Computed properties of Hg3PbTe4 (Cm)

Hg3PbTe4 was built from CdTe (P63mc) by replacing 75% of the Cd by Hg in an ordered pattern, then replacing Cd by Pb.

Method
PBEsol: plane-wave DFT (Quantum ESPRESSO), gave the structure
MACE-MPA-0: machine-learned potential, relaxed for itself
r2SCAN: meta-GGA DFT (VASP), at the PBEsol geometry
PBE: plane-wave DFT (GPAW), at the PBEsol geometry

Computing times, on virtual CPUs of a shared server
Method | k-points | One run
PBEsol (Quantum ESPRESSO) | 8×5×8 | 1.8 min on 16 CPUs
PBE (GPAW) | 8×5×8 | not given
r2SCAN (VASP) | 8×5×8 | not given
MACE-MPA-0 | n/a | under 1 s on 1 CPU
One run is the wall time to compute the 8-atom cell from scratch, at fixed geometry with those k-points, plus any analysis of its bands, orbitals and charges, which differs between methods.

An atom moved by 1.1 Å as the cell relaxed, so its bonds may not be those that it was built with. The cell's proportions changed by 35% as it relaxed. Spin-orbit coupling is left out of the properties listed below, though the crystal holds Hg, Pb and Te.

Structure
The crystal is monoclinic (Cm). Its primitive cell in extended XYZ format, in Å:
8
Lattice="-4.5482 0 0 0 7.4477 -1.0044 2.2741 -2.7191 -7.7341" pbc="T T T"
Hg 0 2.312 -0.83
Hg 0 2.855 -7.733
Hg -2.274 1.884 -4.302
Pb 0 -0.974 -3.624
Te -2.274 -0.655 -5.655
Te 0 3.41 -5.047
Te 0 5.026 -1.49
Te -2.274 0.831 -1.652

Properties
Band gap (eV): PBEsol gives 0.60, r2SCAN gives 0.91, PBE gives 0.72
Formation energy (eV/atom): PBEsol gives −0.116, MACE-MPA-0 gives −0.189
Volume per atom (Å³): PBEsol gives 34.30, MACE-MPA-0 gives 38.34
Bulk modulus (GPa): MACE-MPA-0 gives 15

In PBEsol the gap is nearly direct; the valence edge is mainly Te p; the conduction edge is mainly Hg s and Te p.

Stability
At 0 K, MACE-MPA-0 finds no imaginary vibration in a supercell of 64 atoms.